Relaxed structures: CdSiAs2

Films of CdSiAs2 with (110) faces were cut to different thicknesses. Each has the bulk's composition, and bare surfaces. Indices refer to the conventional cell of the ordered crystal (I-42d). The in-plane lattice was held at the bulk's, and all atoms relaxed.

The (110) surface of CdSiAs2 (I-42d), 4.2 Å film, relaxed in PBE (VASP):
8
Lattice="6.9757 0 0 -1.8532 6.725 0 0 0 15.4486" pbc="T T F"
As 1.385 4.464 6.051
As 5.606 0.807 6.775
Si 1.678 6.41 7.244
Cd -0.631 3.45 7.435
Cd 2.857 3.45 8.013
Si 5.166 6.41 8.205
As 2.118 0.807 8.673
As 4.872 4.464 9.398

The (110) surface of CdSiAs2 (I-42d), 4.2 Å film, relaxed in LDA (CP2K):
8
Lattice="6.8471 -0.0344 0 -1.8522 6.5919 0 0 0 15.4486" pbc="T T F"
As 1.32 4.357 6.103
As 5.516 0.785 6.77
Si 1.63 6.275 7.271
Cd -0.652 3.355 7.452
Cd 2.772 3.338 7.997
Si 5.054 6.257 8.178
As 2.093 0.802 8.679
As 4.744 4.34 9.346

The (110) surface of CdSiAs2 (I-42d), 6.3 Å film, relaxed in PBE (VASP):
12
Lattice="6.9757 0 0 -1.8532 6.725 0 0 0 17.562" pbc="T T F"
As 1.496 4.321 6.212
As 5.765 0.519 6.677
Cd -0.799 3.195 7.016
Si 1.711 6.4 7.119
As 2.144 0.904 8.508
Si 6.85 0.096 8.781
Cd 2.21 3.63 8.781
As 4.82 4.418 9.054
Si -0.593 3.375 10.443
Cd 1.83 6.646 10.546
As 6.154 1.03 10.885
As 1.354 4.135 11.35

The (110) surface of CdSiAs2 (I-42d), 6.3 Å film, relaxed in LDA (CP2K):
12
Lattice="6.8471 -0.0344 0 -1.8522 6.5919 0 0 0 17.562" pbc="T T F"
As 1.449 4.211 6.28
As 5.673 0.501 6.706
Cd -0.795 3.138 7.073
Si 1.652 6.273 7.153
As 2.11 0.892 8.537
Si 6.719 0.063 8.781
Cd 2.158 3.538 8.781
As 4.695 4.286 9.025
Si -0.614 3.298 10.409
Cd 1.758 6.49 10.488
As 6.019 0.956 10.856
As 1.32 4.042 11.282

The (110) surface of CdSiAs2 (I-42d), 8.5 Å film, relaxed in PBE (VASP):
16
Lattice="6.9757 0 0 -1.8532 6.725 0 0 0 19.6754" pbc="T T F"
As 1.553 4.414 6.128
As 5.786 0.546 6.659
Cd -0.646 3.207 7.035
Si 1.762 6.411 7.211
Cd 2.433 3.614 8.594
Si 6.874 0.067 8.729
As 2.183 0.878 8.664
As 4.96 4.4 8.983
As 5.887 1.038 10.692
Si 5.948 3.43 10.947
As 1.257 4.241 11.012
Cd 3.359 0.252 11.081
Si 2.688 3.048 12.464
Cd -1.573 6.57 12.64
As 4.859 3.908 13.017
As 2.479 1.051 13.547

The (110) surface of CdSiAs2 (I-42d), 8.5 Å film, relaxed in LDA (CP2K):
16
Lattice="6.8471 -0.0344 0 -1.8522 6.5919 0 0 0 19.6754" pbc="T T F"
As 1.507 4.298 6.222
As 5.686 0.526 6.719
Cd -0.64 3.142 7.124
Si 1.701 6.275 7.284
Cd 2.359 3.513 8.627
As 2.144 0.861 8.717
Si 6.743 0.032 8.755
As 4.83 4.268 8.987
As 5.757 0.972 10.688
Si 5.817 3.328 10.92
Cd 3.285 0.217 11.049
As 1.218 4.157 10.958
Si 2.627 2.979 12.392
Cd -1.566 6.438 12.551
As 4.76 3.822 12.956
As 2.433 1.003 13.453
